Relaxed structures: Lu2CoIn3

A uniaxial stress strained Lu2CoIn3 along [0001]. Positive strain is tensile. Indices refer to the conventional cell of the ordered crystal (P63/mmc). The atoms and the rest of the lattice relaxed, so that the only stress is the imposed one.

Lu2CoIn3 (P63/mmc), -1.2% uniaxial strain along [0001], spin-polarized, relaxed in PBEsol (VASP):
{"group": "P6_3/mmc", "cell": {"a": 5.765, "c": 8.544}, "sites": [["Co", "2a", 0, 0, 0], ["In", "6h", 0.1647, 0.3295, 0.75], ["Lu", "4f", "1/3", "2/3", 0.0554]]}

Lu2CoIn3 (P63/mmc), +1.2% uniaxial strain along [0001], spin-polarized, relaxed in PBEsol (VASP):
{"group": "P6_3/mmc", "cell": {"a": 5.731, "c": 8.751}, "sites": [["Co", "2a", 0, 0, 0], ["In", "6h", 0.165, 0.33, 0.75], ["Lu", "4f", "1/3", "2/3", 0.0549]]}

Lu2CoIn3 (P63/mmc), +2.4% uniaxial strain along [0001], spin-polarized, relaxed in PBEsol (VASP):
{"group": "P6_3/mmc", "cell": {"a": 5.716, "c": 8.855}, "sites": [["Co", "2a", 0, 0, 0], ["In", "6h", 0.1651, 0.3302, 0.75], ["Lu", "4f", "1/3", "2/3", 0.0546]]}

Lu2CoIn3 (P63/mmc), +2.4% uniaxial strain along [0001], other dimensions held, spin-polarized, relaxed in PBEsol (VASP):
{"group": "P6_3/mmc", "cell": {"a": 5.748, "c": 8.855}, "sites": [["Co", "2a", 0, 0, 0], ["In", "6h", 0.165, 0.3299, 0.75], ["Lu", "4f", "1/3", "2/3", 0.0546]]}
